Trigonal Mg5Hg3S8 from first principles

This crystal was modelled from Cd5Hg3S8 (P3m1; itself made from CdS by substitution) by replacing Cd by Mg.

Our DFT code relaxed the cell in r2SCAN, with our DFT code's soft PAW datasets, plane waves to 500 eV, Gaussian smearing of 0.1 eV. That geometry also served for the hybrid HSE06 (VASP). A copy was also relaxed with PBEsol (our DFT code).

Computing times, on virtual CPUs of a shared AMD EPYC server
Method | k-points | One run
r2SCAN (our DFT code) | 9×9×1 | 84 s on 1 CPU
PBEsol (our DFT code) | 9×9×1 | 47 s on 1 CPU
TPSS (VASP) | 9×9×1 | not given
HSE06 (VASP) | 5×5×1 | not given
One run is the wall time to compute the 16-atom cell from scratch, at fixed geometry with those k-points, plus any analysis of its bands, orbitals and charges, which differs between methods.

Spin-orbit coupling is left out of the properties listed below, though the crystal holds Hg. The formation energy's elemental references include the S8 molecule.

The crystal is trigonal (P3m1). Its primitive cell in POSCAR format:
Mg5Hg3S8
1.0
-2.045 3.542 0
-2.045 -3.542 0
0 0 26.4295
S Mg Hg
8 5 3
Direct
0 0 0.2265
0.6667 0.3333 0.0936
0 0 0.4671
0.6667 0.3333 0.3463
0 0 0.7198
0.6667 0.3333 0.6
0 0 0.9612
0.6667 0.3333 0.8405
0 0 0.3739
0.6667 0.3333 0.2534
0 0 0.6269
0 0 0.868
0.6667 0.3333 0.7477
0 0 0.1293
0.6667 0.3333 0.9968
0.6667 0.3333 0.503

Mg has 4 S at 2.45 to 2.47 Å; Hg has 4 S at 2.54 to 2.57 Å.

Property | r2SCAN | HSE06 | PBEsol
Band gap (eV) | 1.07 | 1.66 | 0.70
Formation energy (eV/atom) | −1.121 | n/a | −0.960
Volume per atom (Å³) | 23.93 | n/a | 23.60
Harmonic-mean electron mass (m_e) | 0.202 | n/a | 0.143
Harmonic-mean hole mass (m_e) | 0.44 | n/a | 0.35

In r2SCAN the gap is direct; the valence edge is mainly S p; the conduction edge is mainly Hg s and S s.

At 0 K, r2SCAN finds no imaginary vibration at the zone centre.